Relaxed structures: SnMoS2Se2

Sheets with different numbers of (100) layers were taken from layered SnMoS2Se2, stacked as in the bulk. Indices refer to the conventional cell of the ordered crystal (Cm). Each sheet stands free in vacuum, and its atoms and in-plane lattice relaxed.

SnMoS2Se2 (Cm), relaxed in PBE+D3(BJ) (VASP):
{"group": "Cm", "cell": {"a": 11.844, "b": 3.331, "c": 6.509, "beta": 101.72}, "sites": [["Mo", "2a", 0.4953, 0.5, 0.6672], ["S", "2a", 0.131, 0.5, 0.8476], ["S", "2a", 0.3671, 0, 0.7585], ["Se", "2a", 0.1441, 0, 0.4332], ["Se", "2a", 0.3568, 0.5, 0.3196], ["Sn", "2a", 0.0048, 0.5, 0.1401]]}

A sheet of SnMoS2Se2 (Cm), 1 layer, relaxed in PBE+D3(BJ) (VASP):
6
Lattice="6.4888 0 0 0 3.2988 0 0 0 16.3285" pbc="T T F"
Se 4.05 0 6.473
S 1.268 1.649 6.621
Mo 2.157 0 8.159
Sn 5.592 1.649 8.159
S 1.268 1.649 9.697
Se 4.05 0 9.845

A sheet of SnMoS2Se2 (Cm), 2 layers, relaxed in PBE+D3(BJ) (VASP):
12
Lattice="6.4779 0 0 0 3.3231 0 0 0 22.1233" pbc="T T F"
Se 4.03 0 6.477
S 1.305 1.662 6.638
Sn 5.583 1.662 8.105
Mo 2.153 0 8.198
S 1.248 1.662 9.708
Se 4.076 0 9.828
Se 5.265 1.662 12.281
S 2.428 0 12.399
Mo 3.34 1.662 13.882
Sn 0.285 0 14.044
S 2.503 0 15.468
Se 5.178 1.662 15.651
